Relaxed structures: Sc2AlN3

In Sc2AlN3, a fraction x of the Sc atoms was replaced by Y. Every composition used one cell of 12 atoms with 4 of these sites, and the atoms and the lattice relaxed.

Sc2AlN3 (C2/m), relaxed in HSE06:
{"group": "C2/m", "cell": {"a": 15.941, "b": 3.077, "c": 5.334, "beta": 109.04}, "sites": [["Al", "4i", 0.1689, 0, 0.8372], ["N", "4i", 0.0861, 0, 0.4219], ["N", "4i", 0.088, 0.5, 0.9142], ["N", "4i", 0.2466, 0.5, 0.767], ["Sc", "2a", 0, 0, 0], ["Sc", "2d", 0, 0.5, 0.5], ["Sc", "4i", 0.169, 0.5, 0.3298]]}

Sc2AlN3 (C2/m), relaxed in PBEsol:
{"group": "C2/m", "cell": {"a": 15.902, "b": 3.071, "c": 5.321, "beta": 108.98}, "sites": [["Al", "4i", 0.1683, 0, 0.8359], ["N", "4i", 0.086, 0, 0.4216], ["N", "4i", 0.0879, 0.5, 0.9139], ["N", "4i", 0.2465, 0.5, 0.7663], ["Sc", "2a", 0, 0, 0], ["Sc", "2d", 0, 0.5, 0.5], ["Sc", "4i", 0.1691, 0.5, 0.3297]]}

Sc2AlN3 (C2/m), relaxed in r2SCAN:
{"group": "C2/m", "cell": {"a": 15.978, "b": 3.083, "c": 5.347, "beta": 109.06}, "sites": [["Al", "4i", 0.1689, 0, 0.8373], ["N", "4i", 0.0863, 0, 0.4225], ["N", "4i", 0.0882, 0.5, 0.9141], ["N", "4i", 0.2465, 0.5, 0.7677], ["Sc", "2a", 0, 0, 0], ["Sc", "2d", 0, 0.5, 0.5], ["Sc", "4i", 0.169, 0.5, 0.3301]]}

YSc3Al2N6 (Cm), relaxed in HSE06:
{"group": "Cm", "cell": {"a": 16.212, "b": 3.125, "c": 5.442, "beta": 108.8}, "sites": [["Al", "2a", 0.1672, 0, 0.8331], ["Al", "2a", 0.3302, 0.5, 0.1559], ["N", "2a", 0.0803, 0, 0.4231], ["N", "2a", 0.0861, 0.5, 0.9034], ["N", "2a", 0.2485, 0.5, 0.7759], ["N", "2a", 0.2595, 0, 0.2305], ["N", "2a", 0.4132, 0, 0.0838], ["N", "2a", 0.4139, 0.5, 0.5864], ["Sc", "2a", 0.3347, 0, 0.6787], ["Sc", "2a", 0.4973, 0, 0.4989], ["Sc", "2a", 0.4986, 0.5, 0.9986], ["Y", "2a", 0.1705, 0.5, 0.3317]]}

YSc3Al2N6 (Cm), relaxed in PBEsol:
{"group": "Cm", "cell": {"a": 16.175, "b": 3.121, "c": 5.424, "beta": 108.74}, "sites": [["Al", "2a", 0.1668, 0, 0.8314], ["Al", "2a", 0.3312, 0.5, 0.159], ["N", "2a", 0.08, 0, 0.4227], ["N", "2a", 0.0857, 0.5, 0.9026], ["N", "2a", 0.2485, 0.5, 0.7756], ["N", "2a", 0.2598, 0, 0.2318], ["N", "2a", 0.4134, 0, 0.0842], ["N", "2a", 0.4137, 0.5, 0.5853], ["Sc", "2a", 0.3344, 0, 0.6794], ["Sc", "2a", 0.4971, 0, 0.4984], ["Sc", "2a", 0.4987, 0.5, 0.9984], ["Y", "2a", 0.1707, 0.5, 0.3312]]}

YScAlN3 (Cm), relaxed in HSE06:
{"group": "Cm", "cell": {"a": 16.34, "b": 3.145, "c": 5.72, "beta": 107.77}, "sites": [["Al", "2a", 0.1738, 0, 0.87], ["Al", "2a", 0.3247, 0.5, 0.1258], ["N", "2a", 0.0776, 0, 0.3784], ["N", "2a", 0.092, 0.5, 0.9108], ["N", "2a", 0.2462, 0.5, 0.7743], ["N", "2a", 0.2587, 0, 0.2169], ["N", "2a", 0.4077, 0, 0.0754], ["N", "2a", 0.4133, 0.5, 0.6185], ["Sc", "2a", 0.0011, 0, 0.0007], ["Sc", "2a", 0.3361, 0, 0.6934], ["Y", "2a", 0.1726, 0.5, 0.3388], ["Y", "2a", 0.4963, 0, 0.497]]}

YScAlN3 (Cm), relaxed in PBEsol:
{"group": "Cm", "cell": {"a": 16.312, "b": 3.146, "c": 5.676, "beta": 108.0}, "sites": [["Al", "2a", 0.1729, 0, 0.8646], ["Al", "2a", 0.326, 0.5, 0.132], ["N", "2a", 0.0782, 0, 0.3817], ["N", "2a", 0.0911, 0.5, 0.9108], ["N", "2a", 0.2463, 0.5, 0.7742], ["N", "2a", 0.259, 0, 0.2192], ["N", "2a", 0.4086, 0, 0.075], ["N", "2a", 0.4121, 0.5, 0.6132], ["Sc", "2a", 0.001, 0, 0.0008], ["Sc", "2a", 0.3354, 0, 0.6924], ["Y", "2a", 0.1731, 0.5, 0.3385], ["Y", "2a", 0.4963, 0, 0.4975]]}

YScAlN3 (Cm), relaxed in r2SCAN:
{"group": "Cm", "cell": {"a": 16.379, "b": 3.151, "c": 5.748, "beta": 107.72}, "sites": [["Al", "2a", 0.1739, 0, 0.8715], ["Al", "2a", 0.3243, 0.5, 0.1239], ["N", "2a", 0.0773, 0, 0.3769], ["N", "2a", 0.0921, 0.5, 0.9108], ["N", "2a", 0.246, 0.5, 0.7749], ["N", "2a", 0.2585, 0, 0.2151], ["N", "2a", 0.4074, 0, 0.0753], ["N", "2a", 0.4133, 0.5, 0.6195], ["Sc", "2a", 0.0015, 0, 0.0005], ["Sc", "2a", 0.3364, 0, 0.6947], ["Y", "2a", 0.173, 0.5, 0.3404], ["Y", "2a", 0.4961, 0, 0.4965]]}

Y3ScAl2N6 (C2/m), relaxed in PBEsol:
{"group": "C2/m", "cell": {"a": 16.618, "b": 3.197, "c": 5.754, "beta": 107.8}, "sites": [["Al", "4i", 0.174, 0, 0.8712], ["N", "4i", 0.0784, 0, 0.3769], ["N", "4i", 0.0915, 0.5, 0.9145], ["N", "4i", 0.2421, 0.5, 0.7792], ["Sc", "2a", 0, 0, 0], ["Y", "2d", 0, 0.5, 0.5], ["Y", "4i", 0.1679, 0.5, 0.326]]}

Y3ScAl2N6 (C2/m), relaxed in r2SCAN:
{"group": "C2/m", "cell": {"a": 16.708, "b": 3.205, "c": 5.814, "beta": 107.68}, "sites": [["Al", "4i", 0.1753, 0, 0.8777], ["N", "4i", 0.0776, 0, 0.3733], ["N", "4i", 0.0927, 0.5, 0.9151], ["N", "4i", 0.2422, 0.5, 0.7811], ["Sc", "2a", 0, 0, 0], ["Y", "2d", 0, 0.5, 0.5], ["Y", "4i", 0.1674, 0.5, 0.3272]]}

Y2AlN3 (C2/m), relaxed in HSE06:
{"group": "C2/m", "cell": {"a": 16.857, "b": 3.238, "c": 5.844, "beta": 107.27}, "sites": [["Al", "4i", 0.1758, 0, 0.875], ["N", "4i", 0.082, 0, 0.3938], ["N", "4i", 0.0954, 0.5, 0.9154], ["N", "4i", 0.244, 0.5, 0.7812], ["Y", "2a", 0, 0, 0], ["Y", "2d", 0, 0.5, 0.5], ["Y", "4i", 0.1693, 0.5, 0.3314]]}

Y2AlN3 (C2/m), relaxed in PBEsol:
{"group": "C2/m", "cell": {"a": 16.828, "b": 3.243, "c": 5.788, "beta": 107.63}, "sites": [["Al", "4i", 0.1744, 0, 0.8666], ["N", "4i", 0.0832, 0, 0.3995], ["N", "4i", 0.0942, 0.5, 0.9142], ["N", "4i", 0.2438, 0.5, 0.7799], ["Y", "2a", 0, 0, 0], ["Y", "2d", 0, 0.5, 0.5], ["Y", "4i", 0.17, 0.5, 0.3306]]}

Y2AlN3 (C2/m), relaxed in r2SCAN:
{"group": "C2/m", "cell": {"a": 16.912, "b": 3.246, "c": 5.868, "beta": 107.26}, "sites": [["Al", "4i", 0.176, 0, 0.8766], ["N", "4i", 0.0818, 0, 0.393], ["N", "4i", 0.0957, 0.5, 0.9155], ["N", "4i", 0.244, 0.5, 0.782], ["Y", "2a", 0, 0, 0], ["Y", "2d", 0, 0.5, 0.5], ["Y", "4i", 0.1693, 0.5, 0.3325]]}
